Computed properties of PdInAl (F-43m)

PdInAl was derived from AuInAl (F-43m; itself made from AuAl2 by substitution) by replacing Au by Pd.

PBE: plane-wave DFT (VASP), gave the structure
SevenNet-0: machine-learned potential, relaxed for itself
SCAN: meta-GGA DFT (GPAW), relaxed for itself
PBEsol: plane-wave DFT (GPAW), relaxed for itself

Computing times, on virtual CPUs of a shared server
Method | k-points | One run
PBE (VASP) | 10×10×10 | not given
PBEsol (GPAW) | 10×10×10 | 79 s on 4 CPUs
SCAN (GPAW) | 10×10×10 | 3.3 min on 8 CPUs
SevenNet-0 | n/a | under 1 s on 1 CPU
One run is the wall time to compute the 3-atom cell from scratch, at fixed geometry with those k-points, plus any analysis of its bands, orbitals and charges, which differs between methods.

The density of states is a broadened average over interpolated bands, and can be 20% or more from the value at the Fermi level itself. The Fermi velocity is from interpolated bands, which at times puts it 10 to 20% too low.

Property | PBE | SevenNet-0 | SCAN | PBEsol
Formation energy (eV/atom) | −0.430 | −0.496 | n/a | n/a
Volume per atom (Å³) | 20.09 | 20.00 | 19.17 | 19.29
Bulk modulus (GPa) | 92 | 91 | n/a | n/a
Density of states at E_F (states/eV per atom) | 0.39 | n/a | 0.36 | 0.37
Shear modulus (GPa) | 23 | 13 | n/a | n/a
Debye temperature from elasticity (K) | 229 | 171 | n/a | n/a
Highest phonon at Γ (cm⁻¹) | 200 | 184 | n/a | n/a
Mean Fermi velocity (10⁵ m/s) | 11.2 | n/a | 12.1 | 11.5

It has no band gap in PBE, and the states at the Fermi level are mainly Pd d, Pd p and In p.

At 0 K, PBE finds no imaginary vibration at the zone centre.

The crystal is cubic, F-43m (No. 216), with a = 6.224 Å. Its sites are Al 4c (1/4, 1/4, 1/4); In 4d (1/4, 1/4, 3/4); Pd 4a (0, 0, 0).